Relaxed structures: TiV2RuO6

In TiV2RuO6, every Ti atom was replaced by Mn, Co or Ir. Each began in the structure of TiV2RuO6, and the atoms and the lattice relaxed within its symmetry.

TiV2RuO6 (R3), spin-polarized, relaxed in r2SCAN (VASP):
{"group": "R3", "cell": {"a": 5.011, "c": 14.136}, "sites": [["O", "9b", 0.0033, 0.6749, 0.7526], ["O", "9b", 0.0269, 0.3579, 0.9147], ["Ru", "3a", 0, 0, 0.6596], ["Ti", "3a", 0, 0, 0.1512], ["V", "3a", 0, 0, 0.3438], ["V", "3a", 0, 0, 0.8436]]}

MnV2RuO6 (R3), spin-polarized, relaxed in PBEsol (Quantum ESPRESSO):
{"group": "R3", "cell": {"a": 4.949, "c": 13.923}, "sites": [["Mn", "3a", 0, 0, 0.8516], ["O", "9b", 0.0063, 0.6524, 0.9145], ["O", "9b", 0.0119, 0.3631, 0.4171], ["Ru", "3a", 0, 0, 0.342], ["V", "3a", 0, 0, 0.1561], ["V", "3a", 0, 0, 0.6555]]}

CoV2RuO6 (R3), spin-polarized, relaxed in PBEsol (Quantum ESPRESSO) (doubtful):
{"group": "R3", "cell": {"a": 4.801, "c": 14.1}, "sites": [["Co", "3a", 0, 0, 0.8432], ["O", "9b", 0.0058, 0.6708, 0.2481], ["O", "9b", 0.0095, 0.3598, 0.4187], ["Ru", "3a", 0, 0, 0.3413], ["V", "3a", 0, 0, 0.1598], ["V", "3a", 0, 0, 0.6554]]}

IrV2RuO6 (R3), spin-polarized, unstable to distortion according to a learned potential, relaxed in PBEsol (Quantum ESPRESSO):
{"group": "R3", "cell": {"a": 4.899, "c": 14.453}, "sites": [["Ir", "3a", 0, 0, 0.8413], ["O", "9b", 0.0006, 0.3512, 0.4168], ["O", "9b", 0.0159, 0.6819, 0.2499], ["Ru", "3a", 0, 0, 0.3408], ["V", "3a", 0, 0, 0.1604], ["V", "3a", 0, 0, 0.6576]]}
